Trigonal CaGeCO from first principles

This crystal was modelled from PbGeCO (P3m1; itself made from InN by substitution) by replacing Pb by Sn, then replacing Sn by Ca.

Method
The geometry is from r2SCAN (our DFT code, 500 eV cutoff) under symmetry constraints. Values from PBEsol (our DFT code), the machine-learned potential MACE-MPA-0 and PBE (VASP) follow a separate relaxation.

Computing times, on virtual CPUs of a shared Intel Xeon (Granite Rapids) server
Method | k-points | One run
r2SCAN (our DFT code) | 12×12×8 | 66 s on 1 CPU
r2SCAN (VASP) | 12×12×8 | not given
PBEsol (our DFT code) | 12×12×8 | 18 s on 1 CPU
PBE (VASP) | 12×12×8 | not given
rSCAN (VASP) | 12×12×8 | not given
MACE-MPA-0 | n/a | under 1 s on 1 CPU
One run is the wall time to compute the 4-atom cell from scratch, at fixed geometry with those k-points, plus any analysis of its bands, orbitals and charges, which differs between methods.

A machine-learned potential finds that this structure, once disturbed, distorts and gains at least 459 meV per atom. The density of states is a broadened average over interpolated bands, and can be 20% or more from the value at the Fermi level itself. The formation energy's elemental references include diamond-cubic C. The Fermi velocity is from interpolated bands, which at times puts it 10 to 20% too low.

Properties
Formation energy (eV/atom): r2SCAN gives 0.000, PBEsol gives 0.012, MACE-MPA-0 gives −0.275, PBE gives −0.018
Volume per atom (Å³): r2SCAN gives 17.08, PBEsol gives 16.77, MACE-MPA-0 gives 17.01, PBE gives 17.60
Density of states at E_F (states/eV per atom): r2SCAN gives 0.91, PBEsol gives 0.94, PBE gives 0.99
Highest phonon at Γ (cm⁻¹): PBEsol gives 771, MACE-MPA-0 gives 814
Mean Fermi velocity (10⁵ m/s): r2SCAN gives 1.7, PBEsol gives 1.7, PBE gives 1.7

It has no band gap in r2SCAN.

Stability
At 0 K, PBEsol finds it unstable, with imaginary vibration at the zone centre (down to 189i cm⁻¹).

Structure
data_CaGeCO
_symmetry_space_group_name_H-M 'P3m1'
_symmetry_Int_Tables_number 156
_cell_length_a 3.695
_cell_length_b 3.695
_cell_length_c 5.779
_cell_angle_alpha 90
_cell_angle_beta 90
_cell_angle_gamma 120
loop_
_atom_site_label
_atom_site_fract_x
_atom_site_fract_y
_atom_site_fract_z
C1 0 0 0.3329
O1 0.3333 0.6667 0.9056
Ge1 0 0 0.0214
Ca1 0.3333 0.6667 0.5001